Relaxed structures: CoCdSb2S2

Biaxial strain was applied to CoCdSb2S2 in the (001) plane. Positive strain is tensile. Indices refer to the conventional cell of the ordered crystal (Pm). The atoms and the rest of the lattice relaxed, so that the only stress is the imposed one.

CoCdSb2S2 (Pm), -1% biaxial strain in the (001) plane, relaxed in LDA (VASP):
{"group": "Pm", "cell": {"a": 5.11, "b": 3.682, "c": 6.256, "beta": 91.33}, "sites": [["Cd", "1b", 0.6945, 0.5, 0.5037], ["Co", "1a", 0.2921, 0, 0.0051], ["S", "1a", 0.4067, 0, 0.6567], ["S", "1b", 0.5411, 0.5, 0.0993], ["Sb", "1a", 0.0807, 0, 0.3479], ["Sb", "1b", 0.985, 0.5, 0.9027]]}

CoCdSb2S2 (Pm), -2% biaxial strain in the (001) plane, relaxed in LDA (VASP):
{"group": "Pm", "cell": {"a": 5.058, "b": 3.645, "c": 6.309, "beta": 91.37}, "sites": [["Cd", "1b", 0.695, 0.5, 0.5043], ["Co", "1a", 0.293, 0, 0.0057], ["S", "1a", 0.4045, 0, 0.6577], ["S", "1b", 0.5431, 0.5, 0.1003], ["Sb", "1a", 0.0815, 0, 0.3461], ["Sb", "1b", 0.9829, 0.5, 0.9013]]}

CoCdSb2S2 (Pm), -3% biaxial strain in the (001) plane, relaxed in LDA (VASP):
{"group": "Pm", "cell": {"a": 5.006, "b": 3.608, "c": 6.368, "beta": 91.38}, "sites": [["Cd", "1b", 0.6954, 0.5, 0.5053], ["Co", "1a", 0.2944, 0, 0.0062], ["S", "1a", 0.4015, 0, 0.6586], ["S", "1b", 0.5454, 0.5, 0.1014], ["Sb", "1a", 0.0824, 0, 0.3441], ["Sb", "1b", 0.981, 0.5, 0.8998]]}

CoCdSb2S2 (Pm), -3% biaxial strain in the (001) plane, other dimensions held, relaxed in LDA (VASP):
{"group": "Pm", "cell": {"a": 5.006, "b": 3.608, "c": 6.205, "beta": 91.28}, "sites": [["Cd", "1b", 0.695, 0.5, 0.5041], ["Co", "1a", 0.2943, 0, 0.0052], ["S", "1a", 0.4048, 0, 0.6584], ["S", "1b", 0.5437, 0.5, 0.1012], ["Sb", "1a", 0.0798, 0, 0.3469], ["Sb", "1b", 0.9824, 0.5, 0.8997]]}
